Relaxed structures: AgBiO3

In AgBiO3, a fraction x of the Ag atoms was replaced by Li. Every composition used one cell of 10 atoms with 2 of these sites, and the atoms and the lattice relaxed.

AgBiO3 (R-3), unstable to distortion according to a learned potential, relaxed in r2SCAN+D4:
{"group": "R-3", "cell": {"a": 5.676, "c": 15.598}, "sites": [["Ag", "6c", 0, 0, 0.1312], ["Bi", "6c", 0, 0, 0.343], ["O", "18f", 0.0155, 0.6287, 0.9241]]}

LiAgBi2O6 (R3), relaxed in r2SCAN:
{"group": "R3", "cell": {"a": 5.594, "c": 15.152}, "sites": [["Ag", "3a", 0, 0, 0.8729], ["Bi", "3a", 0, 0, 0.3457], ["Bi", "3a", 0, 0, 0.6581], ["Li", "3a", 0, 0, 0.1284], ["O", "9b", 0.0174, 0.6213, 0.9218], ["O", "9b", 0.0278, 0.3499, 0.4098]]}

LiAgBi2O6 (R3), relaxed in PBEsol:
{"group": "R3", "cell": {"a": 5.597, "c": 15.023}, "sites": [["Ag", "3a", 0, 0, 0.1308], ["Bi", "3a", 0, 0, 0.3436], ["Bi", "3a", 0, 0, 0.6529], ["Li", "3a", 0, 0, 0.871], ["O", "9b", 0.0118, 0.313, 0.2548], ["O", "9b", 0.0556, 0.7025, 0.4125]]}

LiAgBi2O6 (R3), relaxed in r2SCAN+D4:
{"group": "R3", "cell": {"a": 5.582, "c": 14.962}, "sites": [["Ag", "3a", 0, 0, 0.874], ["Bi", "3a", 0, 0, 0.3463], ["Bi", "3a", 0, 0, 0.6575], ["Li", "3a", 0, 0, 0.13], ["O", "9b", 0.0183, 0.6206, 0.9206], ["O", "9b", 0.0266, 0.3505, 0.4102]]}

LiBiO3 (R-3), relaxed in r2SCAN+D4:
{"group": "R-3", "cell": {"a": 5.442, "c": 14.339}, "sites": [["Bi", "6c", 0, 0, 0.3484], ["Li", "6c", 0, 0, 0.1333], ["O", "18f", 0.0123, 0.3093, 0.2523]]}
